Relaxed structures: Pt2CuAl

In Pt2CuAl, a fraction x of the Pt atoms was replaced by Ag. Every composition used one cell of 8 atoms with 4 of these sites, and the atoms and the lattice relaxed.

Pt2CuAl (P4/mmm), relaxed in rev-vdW-DF2 (VASP):
{"group": "P4/mmm", "cell": {"a": 3.979, "c": 3.517}, "sites": [["Al", "1c", 0.5, 0.5, 0], ["Cu", "1a", 0, 0, 0], ["Pt", "2e", 0, 0.5, 0.5]]}

Pt2CuAl (P4/mmm), relaxed in vdW-DF-cx (SIESTA):
{"group": "P4/mmm", "cell": {"a": 3.964, "c": 3.526}, "sites": [["Al", "1c", 0.5, 0.5, 0], ["Cu", "1a", 0, 0, 0], ["Pt", "2e", 0, 0.5, 0.5]]}

AgPt3Cu2Al2 (Fmmm), relaxed in PBEsol (our DFT code):
{"group": "Fmmm", "cell": {"a": 7.169, "b": 7.767, "c": 7.959}, "sites": [["Ag", "4a", 0, 0, 0], ["Al", "8d", 0.25, 0, 0.25], ["Cu", "8e", 0.25, 0.25, 0], ["Pt", "4b", 0, 0, 0.5], ["Pt", "8c", 0, 0.25, 0.25]]}

AgPt3Cu2Al2 (Fmmm), relaxed in r2SCAN+SOC (our DFT code):
{"group": "Fmmm", "cell": {"a": 7.168, "b": 7.795, "c": 8.016}, "sites": [["Ag", "4a", 0, 0, 0], ["Al", "8d", 0.25, 0, 0.25], ["Cu", "8e", 0.25, 0.25, 0], ["Pt", "4b", 0, 0, 0.5], ["Pt", "8c", 0, 0.25, 0.25]]}

AgPt3Cu2Al2 (Fmmm), relaxed in HSE06 (our DFT code):
{"group": "Fmmm", "cell": {"a": 7.162, "b": 7.805, "c": 8.069}, "sites": [["Ag", "4a", 0, 0, 0], ["Al", "8d", 0.25, 0, 0.25], ["Cu", "8e", 0.25, 0.25, 0], ["Pt", "4b", 0, 0, 0.5], ["Pt", "8c", 0, 0.25, 0.25]]}

AgPtCuAl (Pmmm), relaxed in PBEsol (our DFT code):
{"group": "Pmmm", "cell": {"a": 3.598, "b": 3.863, "c": 4.079}, "sites": [["Ag", "1f", 0.5, 0.5, 0], ["Al", "1g", 0, 0.5, 0.5], ["Cu", "1a", 0, 0, 0], ["Pt", "1d", 0.5, 0, 0.5]]}

AgPtCuAl (Pmmm), relaxed in r2SCAN+SOC (our DFT code):
{"group": "Pmmm", "cell": {"a": 3.585, "b": 3.884, "c": 4.127}, "sites": [["Ag", "1f", 0.5, 0.5, 0], ["Al", "1g", 0, 0.5, 0.5], ["Cu", "1a", 0, 0, 0], ["Pt", "1d", 0.5, 0, 0.5]]}

AgPtCuAl (Pmmm), relaxed in HSE06 (our DFT code):
{"group": "Pmmm", "cell": {"a": 3.593, "b": 3.885, "c": 4.171}, "sites": [["Ag", "1f", 0.5, 0.5, 0], ["Al", "1g", 0, 0.5, 0.5], ["Cu", "1a", 0, 0, 0], ["Pt", "1d", 0.5, 0, 0.5]]}

AgPtCuAl (Pmmm), relaxed in HISS (our DFT code):
{"group": "Pmmm", "cell": {"a": 3.624, "b": 3.829, "c": 4.181}, "sites": [["Ag", "1f", 0.5, 0.5, 0], ["Al", "1g", 0, 0.5, 0.5], ["Cu", "1a", 0, 0, 0], ["Pt", "1d", 0.5, 0, 0.5]]}

AgPtCuAl (Pmmm), relaxed in vdW-DF-cx (SIESTA):
{"group": "Pmmm", "cell": {"a": 3.629, "b": 3.874, "c": 4.115}, "sites": [["Ag", "1f", 0.5, 0.5, 0], ["Al", "1g", 0, 0.5, 0.5], ["Cu", "1a", 0, 0, 0], ["Pt", "1d", 0.5, 0, 0.5]]}

Ag3PtCu2Al2 (Fmmm), unstable to distortion according to a learned potential, relaxed in PBEsol (our DFT code):
{"group": "Fmmm", "cell": {"a": 7.362, "b": 7.787, "c": 8.087}, "sites": [["Ag", "4b", 0, 0, 0.5], ["Ag", "8c", 0, 0.25, 0.25], ["Al", "8e", 0.25, 0.25, 0], ["Cu", "8d", 0.25, 0, 0.25], ["Pt", "4a", 0, 0, 0]]}

Ag3PtCu2Al2 (Fmmm), unstable to distortion according to a learned potential, relaxed in r2SCAN+SOC (our DFT code):
{"group": "Fmmm", "cell": {"a": 7.339, "b": 7.85, "c": 8.173}, "sites": [["Ag", "4b", 0, 0, 0.5], ["Ag", "8c", 0, 0.25, 0.25], ["Al", "8e", 0.25, 0.25, 0], ["Cu", "8d", 0.25, 0, 0.25], ["Pt", "4a", 0, 0, 0]]}

Ag3PtCu2Al2 (Fmmm), unstable to distortion according to a learned potential, relaxed in HSE06 (our DFT code):
{"group": "Fmmm", "cell": {"a": 7.333, "b": 7.933, "c": 8.237}, "sites": [["Ag", "4b", 0, 0, 0.5], ["Ag", "8c", 0, 0.25, 0.25], ["Al", "8e", 0.25, 0.25, 0], ["Cu", "8d", 0.25, 0, 0.25], ["Pt", "4a", 0, 0, 0]]}

Ag2CuAl (P4/mmm), relaxed in r2SCAN (our DFT code) (doubtful: the k-mesh, or the interpolation on it, may be too coarse):
{"group": "P4/mmm", "cell": {"a": 4.046, "c": 3.697}, "sites": [["Ag", "2e", 0, 0.5, 0.5], ["Al", "1c", 0.5, 0.5, 0], ["Cu", "1a", 0, 0, 0]]}

Ag2CuAl (P4/mmm), relaxed in PBEsol (our DFT code) (doubtful: the k-mesh, or the interpolation on it, may be too coarse):
{"group": "P4/mmm", "cell": {"a": 4.016, "c": 3.68}, "sites": [["Ag", "2e", 0, 0.5, 0.5], ["Al", "1c", 0.5, 0.5, 0], ["Cu", "1a", 0, 0, 0]]}

Ag2CuAl (P4/mmm), relaxed in rev-vdW-DF2 (VASP) (doubtful: the k-mesh, or the interpolation on it, may be too coarse):
{"group": "P4/mmm", "cell": {"a": 4.06, "c": 3.703}, "sites": [["Ag", "2e", 0, 0.5, 0.5], ["Al", "1c", 0.5, 0.5, 0], ["Cu", "1a", 0, 0, 0]]}

Ag2CuAl (P4/mmm), relaxed in OFR2 (VASP) (doubtful: the k-mesh, or the interpolation on it, may be too coarse):
{"group": "P4/mmm", "cell": {"a": 3.989, "c": 3.735}, "sites": [["Ag", "2e", 0, 0.5, 0.5], ["Al", "1c", 0.5, 0.5, 0], ["Cu", "1a", 0, 0, 0]]}

Ag2CuAl (P4/mmm), relaxed in r2SCAN+SOC (our DFT code) (doubtful: the k-mesh, or the interpolation on it, may be too coarse):
{"group": "P4/mmm", "cell": {"a": 4.04, "c": 3.704}, "sites": [["Ag", "2e", 0, 0.5, 0.5], ["Al", "1c", 0.5, 0.5, 0], ["Cu", "1a", 0, 0, 0]]}

Ag2CuAl (P4/mmm), relaxed in HSE06 (our DFT code) (doubtful: the k-mesh, or the interpolation on it, may be too coarse):
{"group": "P4/mmm", "cell": {"a": 3.98, "c": 3.918}, "sites": [["Ag", "2e", 0, 0.5, 0.5], ["Al", "1c", 0.5, 0.5, 0], ["Cu", "1a", 0, 0, 0]]}

Ag2CuAl (P4/mmm), relaxed in HISS (our DFT code) (doubtful: the k-mesh, or the interpolation on it, may be too coarse):
{"group": "P4/mmm", "cell": {"a": 3.974, "c": 3.92}, "sites": [["Ag", "2e", 0, 0.5, 0.5], ["Al", "1c", 0.5, 0.5, 0], ["Cu", "1a", 0, 0, 0]]}

Ag2CuAl (P4/mmm), relaxed in vdW-DF-cx (SIESTA):
{"group": "P4/mmm", "cell": {"a": 4.001, "c": 3.788}, "sites": [["Ag", "2e", 0, 0.5, 0.5], ["Al", "1c", 0.5, 0.5, 0], ["Cu", "1a", 0, 0, 0]]}
